Ge3Hf3N8 (Imm2)

This crystal was derived from Ge3Si3N8 (Imm2; itself made from Si3N4 by substitution) by replacing Si by Hf.

How was it computed?
VASP relaxed the cell in PBE, with PBE PAW potentials (N, Ge_d, Hf_pv), a 520 eV cutoff, Gaussian smearing of 0.02 eV. That geometry also served for the hybrid HSE06@PBE (GPAW). A copy was also relaxed with the machine-learned potential PET-MAD-S 1.6.

Computing times, on virtual CPUs of a shared server
Method | k-points | One run
PBE (VASP) | 6×6×6 | not given
mBJ (VASP) | 6×6×6 | not given
HSE06@PBE (GPAW) | 4×4×4 | 8.1 min on 8 CPUs
PET-MAD-S 1.6 | n/a | under 1 s on 1 CPU
One run is the wall time to compute the 14-atom cell from scratch, at fixed geometry with those k-points, plus any analysis of its bands, orbitals and charges, which differs between methods.

Where are the atoms?
data_Ge3Hf3N8
_symmetry_space_group_name_H-M 'Imm2'
_symmetry_Int_Tables_number 44
_cell_length_a 6.002
_cell_length_b 6.275
_cell_length_c 9.091
_cell_angle_alpha 90
_cell_angle_beta 90
_cell_angle_gamma 90
loop_
_atom_site_label
_atom_site_fract_x
_atom_site_fract_y
_atom_site_fract_z
N1 0 0.2916 0.8672
N2 0 0.2218 0.3803
N3 0.2397 0 0.6538
N4 0.2556 0 0.1309
Hf1 0 0.2412 0.623
Hf2 0 0 0.9852
Ge1 0.2508 0 0.3485
Ge2 0 0.5 0.2573

What does the calculation predict?
Property | Method and value
Band gap (eV) | PBE gives 0.80, HSE06@PBE gives 1.79
Formation energy (eV/atom) | PBE gives −0.660, PET-MAD-S 1.6 gives −0.857
Volume per atom (Å³) | PBE gives 12.23, PET-MAD-S 1.6 gives 11.81
Bulk modulus (GPa) | PET-MAD-S 1.6 gives 182
Harmonic-mean electron mass (m_e) | PBE gives 0.213

In PBE the gap is indirect; the valence edge is mainly N p. In GPAW, PBE gives a formation energy of −0.597 eV/atom.

What is known of its stability?
At 0 K, PET-MAD-S 1.6 finds no imaginary vibration at the zone centre.